Relaxed structures: CaMgIn

Films of CaMgIn were cut with (001) or (100) faces. Each has the bulk's composition, and bare surfaces. Indices refer to the conventional cell of the ordered crystal (P4/nmm). The in-plane lattice was held at the bulk's, and all atoms relaxed.

The (001) surface of CaMgIn (P4/nmm), 16.4 Å film, relaxed in r2SCAN:
12
Lattice="4.4987 0 0 0 4.4987 0 0 0 26.9282" pbc="T T F"
Ca 0 2.249 6.553
In 2.249 0 7.265
Mg 0 0 9.336
Mg 2.249 2.249 9.336
In 0 2.249 11.367
Ca 2.249 0 12.194
Ca 0 2.249 14.734
In 2.249 0 15.561
Mg 0 0 17.592
Mg 2.249 2.249 17.592
In 0 2.249 19.663
Ca 2.249 0 20.376

The (001) surface of CaMgIn (P4/nmm), 16.4 Å film, relaxed in PBEsol:
12
Lattice="4.4556 0 0 0 4.4556 0 0 0 26.9282" pbc="T T F"
Ca 0 2.228 6.59
In 2.228 0 7.286
Mg 0 0 9.359
Mg 2.228 2.228 9.359
In 0 2.228 11.395
Ca 2.228 0 12.216
Ca 0 2.228 14.712
In 2.228 0 15.533
Mg 0 0 17.569
Mg 2.228 2.228 17.569
In 0 2.228 19.643
Ca 2.228 0 20.339

The (100) surface of CaMgIn (P4/nmm), 13.4 Å film, relaxed in r2SCAN:
18
Lattice="4.4987 0 0 0 8.2659 0 0 0 24.1385" pbc="T T F"
Ca 2.249 2.867 6.593
In 2.249 6.193 6.565
Mg 0 8.182 6.567
Mg 2.249 0.021 8.734
In 0 2.019 8.669
Ca 0 5.341 8.747
Ca 2.249 2.861 10.935
In 2.249 6.228 10.944
Mg 0 0.003 10.959
In 0 2.037 13.194
Ca 0 5.405 13.204
Mg 2.249 8.263 13.18
Ca 2.249 2.925 15.392
Mg 0 8.245 15.404
In 2.249 6.247 15.47
Ca 0 5.399 17.546
Mg 2.249 0.084 17.571
In 0 2.073 17.574

The (100) surface of CaMgIn (P4/nmm), 13.4 Å film, relaxed in PBEsol:
18
Lattice="4.4556 0 0 0 8.2088 0 0 0 24.1385" pbc="T T F"
Ca 2.228 2.85 6.629
In 2.228 6.136 6.592
Mg 0 8.131 6.567
In 0 2.006 8.695
Mg 2.228 0.009 8.752
Ca 0 5.296 8.763
Ca 2.228 2.851 10.94
Mg 0 0 10.967
In 2.228 6.17 10.955
Mg 2.228 0 13.172
In 0 2.038 13.183
Ca 0 5.357 13.199
Ca 2.228 2.913 15.376
In 2.228 6.203 15.444
Mg 0 8.199 15.386
In 0 2.073 17.547
Ca 0 5.359 17.51
Mg 2.228 0.078 17.572
